Relaxed structures: PdNi3GeSi3

In PdNi3GeSi3, every Pd atom was replaced by Co, Ru, Ir or Pt. Each began in the structure of PdNi3GeSi3, and the atoms and the lattice relaxed within its symmetry.

CoNi3GeSi3 (Pm), relaxed in PBEsol (Quantum ESPRESSO):
{"group": "Pm", "cell": {"a": 5.148, "b": 3.302, "c": 5.66, "beta": 90.1}, "sites": [["Co", "1a", 0.5135, 0, 0.3159], ["Ge", "1b", 0.3211, 0.5, 0.086], ["Ni", "1a", 0.002, 0, 0.193], ["Ni", "1b", 0.4946, 0.5, 0.6881], ["Ni", "1b", 0.9897, 0.5, 0.8031], ["Si", "1a", 0.1868, 0, 0.5777], ["Si", "1a", 0.6818, 0, 0.9202], ["Si", "1b", 0.8106, 0.5, 0.416]]}

RuNi3GeSi3 (Pm), relaxed in PBEsol (Quantum ESPRESSO):
{"group": "Pm", "cell": {"a": 5.438, "b": 3.073, "c": 6.004, "beta": 90.16}, "sites": [["Ge", "1b", 0.3071, 0.5, 0.9461], ["Ni", "1a", 0.9986, 0, 0.8068], ["Ni", "1b", 0.5026, 0.5, 0.3038], ["Ni", "1b", 0.9872, 0.5, 0.2008], ["Ru", "1a", 0.5091, 0, 0.6844], ["Si", "1a", 0.1871, 0, 0.4263], ["Si", "1a", 0.6871, 0, 0.0692], ["Si", "1b", 0.8211, 0.5, 0.5625]]}

IrNi3GeSi3 (Pm), relaxed in PBEsol (Quantum ESPRESSO):
{"group": "Pm", "cell": {"a": 5.235, "b": 3.369, "c": 5.809, "beta": 90.13}, "sites": [["Ge", "1b", 0.3099, 0.5, 0.9323], ["Ir", "1a", 0.5117, 0, 0.682], ["Ni", "1a", 0.0028, 0, 0.8064], ["Ni", "1b", 0.4984, 0.5, 0.3061], ["Ni", "1b", 0.986, 0.5, 0.201], ["Si", "1a", 0.18, 0, 0.4109], ["Si", "1a", 0.6875, 0, 0.0856], ["Si", "1b", 0.8237, 0.5, 0.5757]]}

PtNi3GeSi3 (Pm), relaxed in PBEsol (Quantum ESPRESSO):
{"group": "Pm", "cell": {"a": 5.273, "b": 3.419, "c": 5.739, "beta": 90.36}, "sites": [["Ge", "1b", 0.3065, 0.5, 0.9305], ["Ni", "1a", 0.9996, 0, 0.8108], ["Ni", "1b", 0.4991, 0.5, 0.3071], ["Ni", "1b", 0.9842, 0.5, 0.1971], ["Pt", "1a", 0.5117, 0, 0.6787], ["Si", "1a", 0.1745, 0, 0.4053], ["Si", "1a", 0.6909, 0, 0.0951], ["Si", "1b", 0.8335, 0.5, 0.5753]]}

CoNi3GeSi3 (Pm), held on the lattice of PdNi3GeSi3, relaxed in PBEsol (Quantum ESPRESSO):
{"group": "Pm", "cell": {"a": 5.299, "b": 3.371, "c": 5.756, "beta": 90.3}, "sites": [["Co", "1a", 0.512, 0, 0.6857], ["Ge", "1b", 0.3184, 0.5, 0.9138], ["Ni", "1a", 0.9988, 0, 0.8049], ["Ni", "1b", 0.4972, 0.5, 0.3102], ["Ni", "1b", 0.9922, 0.5, 0.1995], ["Si", "1a", 0.1902, 0, 0.423], ["Si", "1a", 0.6843, 0, 0.0788], ["Si", "1b", 0.807, 0.5, 0.584]]}
